Tetragonal Ti2CrN3 from first principles

The starting structure is that of TiN (Fm-3m), with 1/3 of the Ti replaced by Cr in one ordered arrangement.

Method
Quantum ESPRESSO relaxed the cell in PBE, with GBRV 1.5 ultrasoft PBE pseudopotentials, cutoffs of 40 Ry for the orbitals and 320 Ry for the density, and Gaussian smearing of 0.1 eV. A copy was also relaxed with the machine-learned potential PET-OMat-S.

Computing times, on virtual CPUs of a shared server
Method | k-points | One run
PBE (Quantum ESPRESSO) | 13×13×13 | 2.3 min on 8 CPUs
PET-OMat-S | n/a | under 1 s on 1 CPU
One run is the wall time to compute the 6-atom cell from scratch, at fixed geometry with those k-points, plus any analysis of its bands, orbitals and charges, which differs between methods.

The density of states is a broadened average over interpolated bands, and can be 20% or more from the value at the Fermi level itself. The spins were started parallel, and another order may lie lower.

Structure
The crystal is tetragonal (I4/mmm). Its primitive cell in extended XYZ format, in Å:
6
Lattice="0 -2.9873 0 -2.9873 0 0 1.4936 -1.4936 -6.286" pbc="T T T"
N -1.494 -1.494 0
N 0 -2.987 -2.087
N -1.494 -1.494 -4.199
Ti 0 -2.987 -4.275
Ti -1.494 -1.494 -2.011
Cr 0 0 0

Properties
Property | PBE | PET-OMat-S
Formation energy (eV/atom) | −1.315 | −1.336
Spin moment per atom (μB) | 0.34 | n/a
Volume per atom (Å³) | 9.35 | 9.34
Bulk modulus (GPa) | n/a | 244
Density of states at E_F (states/eV per atom) | 0.37 | n/a

It has no band gap in PBE, and the states at the Fermi level are mainly Ti d and Cr d.

Stability
At 0 K, PET-OMat-S finds no imaginary vibration in a supercell of 24 atoms.